Relaxed structures: HfTiSiGe

In HfTiSiGe, every Ti atom was replaced by Zr or W. Each began in the structure of HfTiSiGe, and the atoms and the lattice relaxed within its symmetry.

HfZrSiGe (Pmma), held on the lattice of HfTiSiGe, relaxed in PBE:
{"group": "Pmma", "cell": {"a": 7.637, "b": 3.811, "c": 4.669}, "sites": [["Ge", "2d", 0, 0.5, 0.5], ["Hf", "2e", 0.25, 0, 0.5128], ["Si", "2a", 0, 0, 0], ["Zr", "2f", 0.25, 0.5, 0.0124]]}
